Relaxed structures: TiCrN2

A uniaxial stress strained TiCrN2 along [0001]. Positive strain is tensile. The atoms and the rest of the lattice relaxed, so that the only stress is the imposed one.

TiCrN2 (P3m1), -1.5% uniaxial strain along [0001], spin-polarized, relaxed in PBE (VASP):
{"group": "P3m1", "cell": {"a": 3.24, "c": 5.034}, "sites": [["Cr", "1c", "2/3", "1/3", 0.989], ["N", "1a", 0, 0, 0.8973], ["N", "1c", "2/3", "1/3", 0.3785], ["Ti", "1a", 0, 0, 0.5053]]}

TiCrN2 (P3m1), -0.75% uniaxial strain along [0001], spin-polarized, relaxed in PBE (VASP):
{"group": "P3m1", "cell": {"a": 3.231, "c": 5.072}, "sites": [["Cr", "1c", "2/3", "1/3", 0.9903], ["N", "1a", 0, 0, 0.8958], ["N", "1c", "2/3", "1/3", 0.3775], ["Ti", "1a", 0, 0, 0.5064]]}

TiCrN2 (P3m1), +0.75% uniaxial strain along [0001], spin-polarized, relaxed in PBE (VASP):
{"group": "P3m1", "cell": {"a": 3.214, "c": 5.149}, "sites": [["Cr", "1c", "2/3", "1/3", 0.9928], ["N", "1a", 0, 0, 0.8932], ["N", "1c", "2/3", "1/3", 0.3756], ["Ti", "1a", 0, 0, 0.5084]]}

TiCrN2 (P3m1), +1.5% uniaxial strain along [0001], spin-polarized, relaxed in PBE (VASP):
{"group": "P3m1", "cell": {"a": 3.204, "c": 5.187}, "sites": [["Cr", "1c", "2/3", "1/3", 0.9941], ["N", "1a", 0, 0, 0.8919], ["N", "1c", "2/3", "1/3", 0.3747], ["Ti", "1a", 0, 0, 0.5093]]}

TiCrN2 (P3m1), +1.5% uniaxial strain along [0001], other dimensions held, spin-polarized, relaxed in PBE (VASP):
{"group": "P3m1", "cell": {"a": 3.222, "c": 5.187}, "sites": [["Cr", "1c", "2/3", "1/3", 0.9934], ["N", "1a", 0, 0, 0.892], ["N", "1c", "2/3", "1/3", 0.3758], ["Ti", "1a", 0, 0, 0.5088]]}
